Relaxed structures: Nb2O2F3

Films of Nb2O2F3 with (001) faces were cut to different thicknesses. Each has the bulk's composition, and bare surfaces. The in-plane lattice was held at the bulk's, and all atoms relaxed.

Nb2O2F3 (C2/c), relaxed in r2SCAN:
{"group": "C2/c", "cell": {"a": 12.996, "b": 5.176, "c": 5.716, "beta": 110.18}, "sites": [["F", "4e", 0, 0.1099, 0.25], ["F", "8f", 0.1031, 0.4493, 0.9703], ["Nb", "8f", 0.1597, 0.2451, 0.3131], ["O", "8f", 0.2007, 0.0405, 0.6386]]}

Nb2O2F3 (C2/c), relaxed in r2SCAN+rVV10:
{"group": "C2/c", "cell": {"a": 12.96, "b": 5.149, "c": 5.695, "beta": 110.54}, "sites": [["F", "4e", 0, 0.104, 0.25], ["F", "8f", 0.1015, 0.4468, 0.9657], ["Nb", "8f", 0.159, 0.2451, 0.3122], ["O", "8f", 0.2005, 0.0416, 0.6394]]}

The (001) surface of Nb2O2F3 (C2/c), 5.4 Å film, relaxed in r2SCAN:
14
Lattice="5.1759 0 0 -2.588 6.4974 0 0 0 18.0707" pbc="T T F"
F 1.684 3.289 5.506
O 0.211 1.5 7.175
Nb 1.367 2.933 7.322
F 1.637 4.977 7.595
Nb 3.814 0.613 8.018
O 2.951 2.414 8.278
F -0.435 6.108 8.882
F 0.435 3.075 9.189
O 4.813 0.272 9.793
Nb 3.95 2.073 10.053
F -1.637 4.206 10.476
Nb -1.367 6.25 10.749
O 2.377 1.186 10.895
F -1.684 5.894 12.565

The (001) surface of Nb2O2F3 (C2/c), 5.4 Å film, relaxed in PBEsol:
14
Lattice="5.1607 0 0 -2.5803 6.4669 0 0 0 18.0707" pbc="T T F"
F 1.685 3.202 5.507
O 0.211 1.447 7.2
Nb 1.374 2.889 7.327
F 1.614 4.938 7.567
Nb 3.8 0.591 8.005
O 2.952 2.382 8.29
F -0.415 6.077 8.913
F 0.415 3.063 9.158
O 4.789 0.291 9.781
Nb 3.941 2.082 10.066
F -1.614 4.203 10.504
Nb -1.374 6.251 10.743
O 2.369 1.226 10.871
F -1.685 5.939 12.563

The (001) surface of Nb2O2F3 (C2/c), 5.4 Å film, relaxed in r2SCAN+rVV10:
14
Lattice="5.1488 0 0 -2.5744 6.4796 0 0 0 18.0707" pbc="T T F"
F 1.67 3.291 5.506
O 0.218 1.489 7.179
Nb 1.365 2.929 7.322
F 1.635 4.97 7.6
Nb 3.79 0.612 8.016
O 2.948 2.422 8.279
F -0.442 6.089 8.881
F 0.442 3.069 9.19
O 4.775 0.256 9.792
Nb 3.934 2.066 10.055
F -1.635 4.189 10.471
Nb -1.365 6.229 10.749
O 2.356 1.19 10.891
F -1.67 5.867 12.564

The (001) surface of Nb2O2F3 (C2/c), 8.1 Å film, relaxed in r2SCAN:
21
Lattice="5.1759 0 0 -2.588 6.4974 0 0 0 20.7554" pbc="T T F"
F 1.245 3.651 5.661
O 0.102 1.663 7.28
Nb 1.171 3.161 7.473
F 1.836 5.091 7.865
Nb 3.819 0.636 8.141
O 2.701 2.34 8.113
F -0.488 6.1 8.802
F 0.07 3.422 9.124
O 4.772 0.467 9.88
Nb 3.695 2.194 10.064
F 2.894 4.115 10.378
Nb -1.481 6.036 10.691
O 2.184 1.266 10.875
F 0.07 4.809 11.632
F -0.488 2.13 11.953
Nb 1.231 1.097 12.614
O 2.701 5.89 12.643
F 1.836 3.139 12.89
Nb 1.171 5.069 13.283
O 2.69 0.07 13.476
F 1.245 4.579 15.094

The (001) surface of Nb2O2F3 (C2/c), 8.1 Å film, relaxed in PBEsol:
21
Lattice="5.1607 0 0 -2.5803 6.4669 0 0 0 20.7554" pbc="T T F"
F 1.263 3.551 5.643
O 0.097 1.597 7.292
Nb 1.173 3.099 7.463
F 1.819 5.031 7.838
Nb 3.807 0.588 8.138
O 2.69 2.267 8.126
F -0.473 6.035 8.841
F 0.052 3.371 9.092
O 4.761 0.469 9.876
Nb 3.677 2.182 10.058
F 2.889 4.096 10.378
Nb -1.484 6.01 10.697
O 2.181 1.256 10.88
F 0.052 4.821 11.664
F -0.473 2.157 11.914
Nb 1.227 1.137 12.617
O 2.69 5.925 12.629
F 1.819 3.161 12.917
Nb 1.173 5.093 13.292
O 2.677 0.127 13.463
F 1.263 4.641 15.112

The (001) surface of Nb2O2F3 (C2/c), 8.1 Å film, relaxed in r2SCAN+rVV10:
21
Lattice="5.1488 0 0 -2.5744 6.4796 0 0 0 20.7554" pbc="T T F"
F 1.218 3.698 5.686
O 0.107 1.675 7.289
Nb 1.165 3.18 7.49
F 1.86 5.092 7.898
Nb 3.803 0.642 8.146
O 2.697 2.355 8.119
F -0.491 6.084 8.793
F 0.072 3.427 9.145
O 4.737 0.467 9.891
Nb 3.672 2.198 10.069
F 2.847 4.104 10.378
Nb -1.477 6.01 10.687
O 2.163 1.261 10.864
F 0.072 4.781 11.611
F -0.491 2.124 11.963
Nb 1.229 1.086 12.609
O 2.697 5.853 12.636
F 1.86 3.115 12.857
Nb 1.165 5.028 13.266
O 2.681 0.053 13.466
F 1.218 4.51 15.07

The (001) surface of Nb2O2F3 (C2/c), 10.7 Å film, relaxed in r2SCAN:
28
Lattice="5.1759 0 0 -2.588 6.4974 0 0 0 23.4401" pbc="T T F"
F 1.355 3.733 5.688
O 0.145 1.774 7.239
Nb 1.292 3.205 7.488
F 1.96 5.121 7.875
O 2.788 2.361 8.127
Nb 3.957 0.675 8.181
F -0.372 6.195 8.739
F 0.179 3.48 9.115
O 4.918 0.551 9.876
Nb 3.811 2.259 10.093
F 3.068 4.18 10.361
Nb -1.287 6.116 10.754
O 2.316 1.375 10.928
F 0.308 5.012 11.535
F -0.308 2.265 11.905
O -2.316 5.902 12.512
Nb 1.287 1.161 12.686
F 2.108 3.097 13.079
Nb 1.365 5.018 13.347
O 2.846 0.229 13.564
F -0.179 3.797 14.326
F 0.372 1.082 14.701
Nb 3.807 0.106 15.259
O 2.388 4.916 15.314
F 3.216 2.157 15.565
Nb -1.292 4.073 15.952
O -0.145 5.504 16.201
F -1.355 3.544 17.752

The (001) surface of Nb2O2F3 (C2/c), 10.7 Å film, relaxed in PBEsol:
28
Lattice="5.1607 0 0 -2.5803 6.4669 0 0 0 23.4401" pbc="T T F"
F 1.35 3.633 5.684
O 0.17 1.673 7.267
Nb 1.306 3.129 7.489
F 1.968 5.047 7.865
O 2.803 2.279 8.14
Nb 3.956 0.609 8.176
F -0.352 6.11 8.774
F 0.173 3.408 9.093
O 4.909 0.523 9.88
Nb 3.801 2.223 10.088
F 3.077 4.141 10.369
Nb -1.283 6.069 10.753
O 2.312 1.346 10.935
F 0.306 4.989 11.552
F -0.306 2.254 11.888
O -2.312 5.897 12.505
Nb 1.283 1.174 12.687
F 2.084 3.102 13.071
Nb 1.359 5.021 13.352
O 2.832 0.253 13.56
F -0.173 3.835 14.347
F 0.352 1.133 14.666
Nb 3.785 0.167 15.264
O 2.358 4.964 15.3
F 3.192 2.196 15.575
Nb -1.306 4.115 15.952
O -0.17 5.57 16.173
F -1.35 3.611 17.757

The (001) surface of Nb2O2F3 (C2/c), 10.7 Å film, relaxed in r2SCAN+rVV10:
28
Lattice="5.1488 0 0 -2.5744 6.4796 0 0 0 23.4401" pbc="T T F"
F 1.321 3.791 5.721
O 0.154 1.791 7.262
Nb 1.287 3.232 7.512
F 1.984 5.131 7.918
O 2.784 2.382 8.139
Nb 3.939 0.687 8.19
F -0.376 6.185 8.736
F 0.179 3.493 9.142
O 4.886 0.556 9.892
Nb 3.79 2.268 10.104
F 3.023 4.176 10.376
Nb -1.283 6.098 10.754
O 2.294 1.379 10.925
F 0.314 4.991 11.519
F -0.314 2.267 11.921
O -2.294 5.879 12.515
Nb 1.283 1.16 12.687
F 2.126 3.082 13.064
Nb 1.359 4.989 13.336
O 2.837 0.222 13.548
F -0.179 3.764 14.298
F 0.376 1.072 14.704
Nb 3.784 0.091 15.25
O 2.365 4.876 15.301
F 3.165 2.127 15.522
Nb -1.287 4.026 15.928
O -0.154 5.467 16.178
F -1.321 3.466 17.719

The (001) surface of Nb2O2F3 (C2/c), 13.4 Å film, relaxed in r2SCAN:
35
Lattice="5.1759 0 0 -2.588 6.4974 0 0 0 26.1248" pbc="T T F"
F 1.274 3.75 5.691
O 0.074 1.786 7.239
Nb 1.222 3.217 7.489
F 1.897 5.134 7.875
O 2.715 2.369 8.135
Nb 3.887 0.687 8.177
F -0.437 6.195 8.751
F 0.111 3.493 9.112
O 4.872 0.564 9.861
Nb 3.747 2.268 10.1
F 3.01 4.189 10.364
Nb -1.366 6.126 10.757
O 2.261 1.374 10.938
F 0.226 5.07 11.519
F -0.35 2.295 11.881
O 2.764 5.978 12.494
Nb 1.245 1.212 12.719
F 1.962 3.162 13.062
Nb 1.245 5.113 13.406
O 2.764 0.346 13.631
F -0.35 4.03 14.244
F 0.226 1.254 14.606
O 2.261 4.951 15.186
Nb 3.81 0.198 15.368
F 3.01 2.135 15.761
Nb -1.429 4.056 16.025
O -0.304 5.76 16.263
F 0.111 2.832 17.013
F 4.739 0.129 17.373
Nb -1.289 5.637 17.948
O 2.715 3.956 17.99
F 1.897 1.19 18.249
Nb 1.222 3.107 18.636
O 0.074 4.539 18.885
F 1.274 2.574 20.434

The (001) surface of Nb2O2F3 (C2/c), 13.4 Å film, relaxed in PBEsol:
35
Lattice="5.1607 0 0 -2.5803 6.4669 0 0 0 26.1248" pbc="T T F"
F 1.288 3.626 5.681
O 0.092 1.672 7.262
Nb 1.228 3.128 7.488
F 1.888 5.051 7.859
Nb 3.878 0.612 8.171
O 2.721 2.277 8.151
F -0.427 6.105 8.783
F 0.095 3.413 9.087
O 4.852 0.524 9.863
Nb 3.73 2.22 10.096
F 3.013 4.138 10.371
Nb -1.367 6.068 10.757
O 2.25 1.335 10.946
F 0.219 5.03 11.534
F -0.354 2.268 11.864
O 2.749 5.947 12.488
Nb 1.232 1.202 12.719
F 1.929 3.147 13.062
Nb 1.232 5.093 13.406
O 2.749 0.348 13.637
F -0.354 4.027 14.26
F 0.219 1.265 14.59
O 2.25 4.959 15.179
Nb 3.794 0.227 15.368
F 3.013 2.157 15.754
Nb -1.431 4.075 16.029
O -0.309 5.771 16.262
F 0.095 2.882 17.037
F 4.734 0.19 17.342
O 2.721 4.018 17.974
Nb -1.283 5.683 17.953
F 1.888 1.244 18.266
Nb 1.228 3.167 18.637
O 0.092 4.623 18.863
F 1.288 2.669 20.444

The (001) surface of Nb2O2F3 (C2/c), 13.4 Å film, relaxed in r2SCAN+rVV10:
35
Lattice="5.1488 0 0 -2.5744 6.4796 0 0 0 26.1248" pbc="T T F"
F 1.25 3.815 5.732
O 0.08 1.814 7.267
Nb 1.217 3.255 7.522
F 1.921 5.155 7.927
Nb 3.871 0.711 8.195
O 2.708 2.397 8.157
F -0.44 6.196 8.754
F 0.109 3.518 9.148
O 4.841 0.584 9.886
Nb 3.724 2.288 10.118
F 2.962 4.195 10.385
Nb -1.361 6.117 10.763
O 2.242 1.386 10.944
F 0.235 5.056 11.507
F -0.357 2.307 11.906
O 2.756 5.96 12.503
Nb 1.238 1.217 12.725
F 1.981 3.154 13.062
Nb 1.238 5.09 13.4
O 2.756 0.347 13.622
F -0.357 4 14.219
F 0.235 1.251 14.618
O 2.242 4.921 15.18
Nb 3.788 0.191 15.362
F 2.962 2.112 15.74
Nb -1.425 4.019 16.006
O -0.308 5.724 16.239
F 0.109 2.789 16.977
F 4.709 0.111 17.371
Nb -1.278 5.597 17.93
O 2.708 3.91 17.967
F 1.921 1.153 18.198
Nb 1.217 3.053 18.602
O 0.08 4.493 18.858
F 1.25 2.492 20.393
